Hexagonal HgMoN2 from first principles

HgMoN2 was built from ZnMoN2 (P63/mmc) by replacing Zn by Hg.

Structure relaxed by r2SCAN in our DFT code. Relaxed separately: the hybrid HSE06 (our DFT code) and PBEsol (our DFT code).

Computing times, on virtual CPUs of a shared AMD EPYC server
Method | k-points | One run
r2SCAN (our DFT code) | 14×14×3 | 27 s on 1 CPU
r2SCAN (VASP) | 14×14×3 | not given
PBEsol (our DFT code) | 14×14×3 | 25 s on 1 CPU
r2SCAN (our DFT code, second run) | 14×14×3 | 20 s on 1 CPU
r2SCAN-L (VASP) | 14×14×3 | not given
HISS (our DFT code) | 13×13×3 | 30 s on 6 CPUs
HSE06 (our DFT code) | 13×13×3 | 28 s on 6 CPUs
RPA@r2SCAN (VASP) | n/a | not given
One run is the wall time to compute the 8-atom cell from scratch, at fixed geometry with those k-points, plus any analysis of its bands, orbitals and charges, which differs between methods. The RPA's time for a cell covers about twenty starts of its program, on the primitive cell and several k-meshes, which count as one run.

The cell's proportions changed by 24% as it relaxed. A machine-learned potential finds that this structure, once disturbed, distorts and gains at least 221 meV per atom. r2SCAN: This metal's phonons change too much with the k-mesh or smearing to give. HSE06 tends to make a metal's bands too wide and its moments too large, so a GGA is often nearer to measurement. The density of states is a broadened average over interpolated bands, and can be 20% or more from the value at the Fermi level itself.

The crystal is hexagonal (P63/mmc). Its primitive cell in POSCAR format:
HgMoN2
1.0
1.4756 0 2.5558
-2.9512 0 0
0 -13.6081 0
N Hg Mo
4 2 2
Direct
0.3333 0.6667 0.6643
0.6667 0.3333 0.3357
0.6667 0.3333 0.1643
0.3333 0.6667 0.8357
0 0 0
0 0 0.5
0.3333 0.6667 0.25
0.6667 0.3333 0.75

Property | r2SCAN | HSE06 | PBEsol
Formation energy (eV/atom) | 0.145 | 0.332 | 0.079
Volume per atom (Å³) | 12.83 | 12.45 | 12.48
Density of states at E_F (states/eV per atom) | 0.33 | 0.21 | 0.30

It has no band gap in r2SCAN, and the states at the Fermi level are mainly Mo d and N p. It has none in HISS or HSE06 either. Local-orbital LDA in the program CP2K disagrees on the formation energy, giving −0.143 eV/atom. The machine-learned potential MACE-MPA-0 has no result, as it relaxes the crystal to another structure.

At 0 K, r2SCAN finds it unstable, with imaginary vibration at the zone centre (down to 174i cm⁻¹). In r2SCAN it is unstable against its elements. The RPA's numerical error is about 5 meV per atom in a crystal with a clear gap and 15 in one without, or at times three times that, so it doesn't resolve smaller differences. In RPA@r2SCAN (VASP), at the r2SCAN geometry, this crystal's formation energy from the elements is 0.274 eV/atom.